Relaxed structures: FeAl2O4

Biaxial strain was applied to FeAl2O4 in the (001) plane. Positive strain is tensile. The atoms and the rest of the lattice relaxed, so that the only stress is the imposed one.

FeAl2O4 (Fd-3m), +0.75% biaxial strain in the (001) plane, spin-polarized, relaxed in PBEsol (VASP):
{"group": "I4_1/amd", "origin": 2, "cell": {"a": 5.791, "c": 8.053}, "sites": [["Al", "8c", 0, 0, 0], ["Fe", "4b", 0, 0.25, 0.375], ["O", "16h", 0, 0.0308, 0.7633]]}

FeAl2O4 (Fd-3m), +1.5% biaxial strain in the (001) plane, spin-polarized, relaxed in PBEsol (VASP):
{"group": "I4_1/amd", "origin": 2, "cell": {"a": 5.834, "c": 7.978}, "sites": [["Al", "8c", 0, 0, 0], ["Fe", "4b", 0, 0.25, 0.375], ["O", "16h", 0, 0.0323, 0.7618]]}

FeAl2O4 (Fd-3m), +2.25% biaxial strain in the (001) plane, spin-polarized, relaxed in PBEsol (VASP):
{"group": "I4_1/amd", "origin": 2, "cell": {"a": 5.877, "c": 7.903}, "sites": [["Al", "8c", 0, 0, 0], ["Fe", "4b", 0, 0.25, 0.375], ["O", "16h", 0, 0.0337, 0.7604]]}

FeAl2O4 (Fd-3m), +2.25% biaxial strain in the (001) plane, other dimensions held, spin-polarized, relaxed in PBEsol (VASP):
{"group": "I4_1/amd", "origin": 2, "cell": {"a": 5.877, "c": 8.128}, "sites": [["Al", "8c", 0, 0, 0], ["Fe", "4b", 0, 0.25, 0.375], ["O", "16h", 0, 0.0317, 0.7633]]}
